Relaxed structures: AlBN2

In AlBN2, every Al atom was replaced by Sc or Ga. Each began in the structure of AlBN2, and the atoms and the lattice relaxed within its symmetry.

AlBN2 (P-6m2), unstable to distortion according to a learned potential, relaxed in r2SCAN+rVV10 (VASP):
{"group": "P-6m2", "cell": {"a": 2.859, "c": 20.78}, "sites": [["Al", "1b", 0, 0, 0.5], ["Al", "2g", 0, 0, 0.3254], ["B", "1a", 0, 0, 0], ["B", "2g", 0, 0, 0.1593], ["N", "1c", "1/3", "2/3", 0], ["N", "1f", "2/3", "1/3", 0.5], ["N", "2h", "1/3", "2/3", 0.3254], ["N", "2i", "2/3", "1/3", 0.1592]]}

ScBN2 (P-6m2), unstable to distortion according to a learned potential, relaxed in r2SCAN+rVV10 (VASP):
{"group": "P-6m2", "cell": {"a": 3.008, "c": 15.566}, "sites": [["B", "1a", 0, 0, 0], ["B", "2g", 0, 0, 0.132], ["N", "1c", "1/3", "2/3", 0], ["N", "1f", "2/3", "1/3", 0.5], ["N", "2h", "1/3", "2/3", 0.3577], ["N", "2i", "2/3", "1/3", 0.1584], ["Sc", "1b", 0, 0, 0.5], ["Sc", "2g", 0, 0, 0.2971]]}

GaBN2 (P-6m2), unstable to distortion according to a learned potential, relaxed in r2SCAN+rVV10 (VASP):
{"group": "P-6m2", "cell": {"a": 2.904, "c": 20.074}, "sites": [["B", "1a", 0, 0, 0], ["B", "2g", 0, 0, 0.1613], ["Ga", "1b", 0, 0, 0.5], ["Ga", "2g", 0, 0, 0.3219], ["N", "1c", "1/3", "2/3", 0], ["N", "1f", "2/3", "1/3", 0.5], ["N", "2h", "1/3", "2/3", 0.3399], ["N", "2i", "2/3", "1/3", 0.1615]]}

GaBN2 (P-6m2), unstable to distortion according to a learned potential, relaxed in rev-vdW-DF2 (VASP):
{"group": "P-6m2", "cell": {"a": 2.912, "c": 20.185}, "sites": [["B", "1a", 0, 0, 0], ["B", "2g", 0, 0, 0.1588], ["Ga", "1b", 0, 0, 0.5], ["Ga", "2g", 0, 0, 0.318], ["N", "1c", "1/3", "2/3", 0], ["N", "1f", "2/3", "1/3", 0.5], ["N", "2h", "1/3", "2/3", 0.3378], ["N", "2i", "2/3", "1/3", 0.159]]}

ScBN2 (P-6m2), held on the lattice of AlBN2, relaxed in r2SCAN+rVV10 (VASP):
{"group": "P-6m2", "cell": {"a": 2.859, "c": 20.773}, "sites": [["B", "1a", 0, 0, 0], ["B", "2g", 0, 0, 0.1547], ["N", "1c", "1/3", "2/3", 0], ["N", "1f", "2/3", "1/3", 0.5], ["N", "2h", "1/3", "2/3", 0.2861], ["N", "2i", "2/3", "1/3", 0.1533], ["Sc", "1b", 0, 0, 0.5], ["Sc", "2g", 0, 0, 0.3319]]}
